Relaxed structures: Ge3Si

One point defect at a time was put into Ge3Si: Ge vacancy (site 2 of 9); Ge vacancy (site 6 of 9). The perfect cell has 48 atoms. Its lattice was held, and the atoms relaxed.

Ge3Si (P3m1), relaxed in PBEsol (GPAW):
{"group": "P3m1", "cell": {"a": 3.96, "c": 19.586}, "sites": [["Ge", "1a", 0, 0, 0.1858], ["Ge", "1a", 0, 0, 0.3116], ["Ge", "1a", 0, 0, 0.5191], ["Ge", "1a", 0, 0, 0.6453], ["Ge", "1a", 0, 0, 0.858], ["Ge", "1c", "2/3", "1/3", 0.1424], ["Ge", "1c", "2/3", "1/3", 0.3553], ["Ge", "1c", "2/3", "1/3", 0.6887], ["Ge", "1c", "2/3", "1/3", 0.8146], ["Si", "1a", 0, 0, 0.9817], ["Si", "1c", "2/3", "1/3", 0.0188], ["Si", "1c", "2/3", "1/3", 0.4787]]}

Ge3Si (P3m1), relaxed in LDA (VASP):
{"group": "P3m1", "cell": {"a": 3.936, "c": 19.505}, "sites": [["Ge", "1a", 0, 0, 0.142], ["Ge", "1a", 0, 0, 0.3548], ["Ge", "1a", 0, 0, 0.4809], ["Ge", "1a", 0, 0, 0.6884], ["Ge", "1a", 0, 0, 0.814], ["Ge", "1c", "2/3", "1/3", 0.1856], ["Ge", "1c", "2/3", "1/3", 0.3113], ["Ge", "1c", "2/3", "1/3", 0.6446], ["Ge", "1c", "2/3", "1/3", 0.8576], ["Si", "1a", 0, 0, 0.0184], ["Si", "1c", "2/3", "1/3", 0.5213], ["Si", "1c", "2/3", "1/3", 0.9811]]}

Ge3Si (P3m1), relaxed in r2SCAN (VASP):
{"group": "P3m1", "cell": {"a": 3.951, "c": 19.59}, "sites": [["Ge", "1a", 0, 0, 0.1866], ["Ge", "1a", 0, 0, 0.3121], ["Ge", "1a", 0, 0, 0.5189], ["Ge", "1a", 0, 0, 0.645], ["Ge", "1a", 0, 0, 0.8575], ["Ge", "1c", "2/3", "1/3", 0.1429], ["Ge", "1c", "2/3", "1/3", 0.3557], ["Ge", "1c", "2/3", "1/3", 0.6882], ["Ge", "1c", "2/3", "1/3", 0.8139], ["Si", "1a", 0, 0, 0.9812], ["Si", "1c", "2/3", "1/3", 0.0193], ["Si", "1c", "2/3", "1/3", 0.4788]]}

A neutral Ge vacancy (site 2 of 9) in Ge3Si (P3m1), 48-atom cell, spin-polarized, relaxed in PBEsol (GPAW) (doubtful: the k-mesh, or the interpolation on it, may be too coarse):
{"group": "P3m1", "cell": {"a": 7.92, "c": 19.586}, "sites": [["Ge", "1a", 0, 0, 0.355], ["Ge", "1a", 0, 0, 0.4812], ["Ge", "1a", 0, 0, 0.6884], ["Ge", "1a", 0, 0, 0.8146], ["Ge", "1b", "1/3", "2/3", 0.1817], ["Ge", "1b", "1/3", "2/3", 0.308], ["Ge", "1b", "1/3", "2/3", 0.6449], ["Ge", "1b", "1/3", "2/3", 0.8599], ["Ge", "3d", 0.2811, 0.1406, 0.177], ["Ge", "3d", 0.3282, 0.1641, 0.3053], ["Ge", "3d", 0.33, 0.165, 0.8614], ["Ge", "3d", 0.3345, 0.1673, 0.6444], ["Ge", "3d", 0.5, 0.0001, 0.4778], ["Ge", "3d", 0.5003, 0.0005, 0.6899], ["Ge", "3d", 0.5005, 0.001, 0.8169], ["Ge", "3d", 0.5009, 0.0018, 0.3499], ["Ge", "3d", 0.5048, 0.0096, 0.1462], ["Si", "1a", 0, 0, 0.0289], ["Si", "1b", "1/3", "2/3", 0.5194], ["Si", "1b", "1/3", "2/3", 0.9837], ["Si", "3d", 0.001, 0.5005, 0.022], ["Si", "3d", 0.3305, 0.1652, 0.9867], ["Si", "3d", 0.3351, 0.1675, 0.5201]]}

A neutral Ge vacancy (site 6 of 9) in Ge3Si (P3m1), 48-atom cell, spin-polarized, relaxed in PBEsol (GPAW) (doubtful: the k-mesh, or the interpolation on it, may be too coarse):
{"group": "P3m1", "cell": {"a": 7.92, "c": 19.586}, "sites": [["Ge", "1a", 0, 0, 0.1857], ["Ge", "1a", 0, 0, 0.312], ["Ge", "1a", 0, 0, 0.857], ["Ge", "1c", "2/3", "1/3", 0.1423], ["Ge", "1c", "2/3", "1/3", 0.3573], ["Ge", "1c", "2/3", "1/3", 0.4834], ["Ge", "1c", "2/3", "1/3", 0.6842], ["Ge", "1c", "2/3", "1/3", 0.8103], ["Ge", "3d", 0.0006, 0.5003, 0.1874], ["Ge", "3d", 0.0013, 0.5007, 0.3146], ["Ge", "3d", 0.0019, 0.501, 0.8523], ["Ge", "3d", 0.009, 0.5045, 0.6483], ["Ge", "3d", 0.1407, 0.2815, 0.6788], ["Ge", "3d", 0.1637, 0.3274, 0.4873], ["Ge", "3d", 0.1641, 0.3282, 0.8073], ["Ge", "3d", 0.1648, 0.3295, 0.3591], ["Ge", "3d", 0.1673, 0.3346, 0.1417], ["Si", "1a", 0, 0, 0.538], ["Si", "1a", 0, 0, 0.9807], ["Si", "1c", "2/3", "1/3", 0.0163], ["Si", "3d", 0.0003, 0.5001, 0.9778], ["Si", "3d", 0.1673, 0.3347, 0.0169], ["Si", "3d", 0.5004, 0.0009, 0.5245]]}

A neutral Ge vacancy (site 6 of 9) in Ge3Si (P3m1), 48-atom cell, spin-polarized, relaxed in LDA (VASP) (doubtful: the k-mesh, or the interpolation on it, may be too coarse):
{"group": "P3m1", "cell": {"a": 7.872, "c": 19.505}, "sites": [["Ge", "1a", 0, 0, 0.1422], ["Ge", "1a", 0, 0, 0.3574], ["Ge", "1a", 0, 0, 0.4835], ["Ge", "1a", 0, 0, 0.6843], ["Ge", "1a", 0, 0, 0.8103], ["Ge", "1b", "1/3", "2/3", 0.1858], ["Ge", "1b", "1/3", "2/3", 0.3119], ["Ge", "1b", "1/3", "2/3", 0.8572], ["Ge", "3d", 0.0037, 0.5019, 0.3591], ["Ge", "3d", 0.0051, 0.5026, 0.8073], ["Ge", "3d", 0.0059, 0.503, 0.4872], ["Ge", "3d", 0.0528, 0.5264, 0.6789], ["Ge", "3d", 0.3339, 0.167, 0.1874], ["Ge", "3d", 0.3346, 0.1673, 0.3145], ["Ge", "3d", 0.3353, 0.1677, 0.8524], ["Ge", "3d", 0.3425, 0.1713, 0.6482], ["Ge", "3d", 0.5006, 0.0012, 0.1417], ["Si", "1a", 0, 0, 0.0163], ["Si", "1b", "1/3", "2/3", 0.5378], ["Si", "1b", "1/3", "2/3", 0.9807], ["Si", "3d", 0.3326, 0.1663, 0.5245], ["Si", "3d", 0.3336, 0.1668, 0.9778], ["Si", "3d", 0.5007, 0.0013, 0.017]]}

A neutral Ge vacancy (site 6 of 9) in Ge3Si (P3m1), 48-atom cell, spin-polarized, relaxed in r2SCAN (VASP) (doubtful: the k-mesh, or the interpolation on it, may be too coarse):
{"group": "P3m1", "cell": {"a": 7.901, "c": 19.59}, "sites": [["Ge", "1a", 0, 0, 0.1425], ["Ge", "1a", 0, 0, 0.3568], ["Ge", "1a", 0, 0, 0.4826], ["Ge", "1a", 0, 0, 0.6857], ["Ge", "1a", 0, 0, 0.8115], ["Ge", "1b", "1/3", "2/3", 0.1865], ["Ge", "1b", "1/3", "2/3", 0.3123], ["Ge", "1b", "1/3", "2/3", 0.857], ["Ge", "3d", 0.0027, 0.5013, 0.358], ["Ge", "3d", 0.0029, 0.5014, 0.4858], ["Ge", "3d", 0.0037, 0.5019, 0.8085], ["Ge", "3d", 0.0375, 0.5188, 0.6808], ["Ge", "3d", 0.3339, 0.167, 0.1872], ["Ge", "3d", 0.334, 0.167, 0.3137], ["Ge", "3d", 0.3352, 0.1676, 0.8538], ["Ge", "3d", 0.3388, 0.1694, 0.6471], ["Ge", "3d", 0.5003, 0.0006, 0.1421], ["Si", "1a", 0, 0, 0.0172], ["Si", "1b", "1/3", "2/3", 0.5308], ["Si", "1b", "1/3", "2/3", 0.9803], ["Si", "3d", 0.332, 0.166, 0.524], ["Si", "3d", 0.3336, 0.1668, 0.9786], ["Si", "3d", 0.5004, 0.0008, 0.0178]]}
